Ba5Se4Te (I4/m)

This crystal was derived from Ca5Se4Te (I4/m) by replacing Ca by Ba.

Structure relaxed by HSE06 in the program VASP. Also run on that structure: G0W0@r2SCAN (VASP). Relaxed separately: r2SCAN (VASP) and the machine-learned potential PET-OMAD-S+D3(BJ).

Computing times, on virtual CPUs of a shared Intel Xeon server
Method | k-points | One run
HSE06 (VASP) | 3×3×3 | not given
r2SCAN (VASP) | 5×5×5 | not given
GLLB-SC (GPAW) | 5×5×5 | 6.1 min on 2 CPUs
TASK (GPAW) | 5×5×5 | 4.6 min on 4 CPUs
sX-LDA (VASP) | 3×3×3 | not given
G0W0@r2SCAN (VASP) | 3×3×3 | not given
PET-OMAD-S+D3(BJ) | n/a | under 1 s on 1 CPU
One run is the wall time to compute the 10-atom cell from scratch, at fixed geometry with those k-points, plus any analysis of its bands, orbitals and charges, which differs between methods. Semilocal runs correct the energies, forces and stresses of HSE06 (VASP) for a coarse k-mesh, and a single run's time leaves them out.

The G0W0@r2SCAN k-mesh misses a band edge, which was reached by a step of 0.20 eV along the r2SCAN bands. Spin-orbit coupling is left out of the properties listed below, though the crystal holds Te. The HSE06 k-mesh is coarse, which can put its gap about 0.05 eV off.

Tetragonal, I4/m (No. 87), with a = 10.612 Å, c = 6.729 Å
Ba 2a (0, 0, 0), 8h (0.1911, 0.3948, 0)
Se 8h (0.3009, 0.1025, 0)
Te 2b (0, 0, 1/2)

Band gap (eV): HSE06 gives 2.68, G0W0@r2SCAN gives 3.23, r2SCAN gives 2.25
Formation energy (eV/atom): HSE06 gives −2.238, r2SCAN gives −2.321, PET-OMAD-S+D3(BJ) gives −1.984
Volume per atom (Å³): HSE06 gives 37.89, r2SCAN gives 38.17, PET-OMAD-S+D3(BJ) gives 35.14
Bulk modulus (GPa): PET-OMAD-S+D3(BJ) gives 41
Harmonic-mean hole mass (m_e): HSE06 gives 0.49, r2SCAN gives 0.52

In HSE06 the gap is indirect; the valence edge is mainly Te p and Se p.

At 0 K, PET-OMAD-S+D3(BJ) finds no imaginary vibration in a supercell of 80 atoms.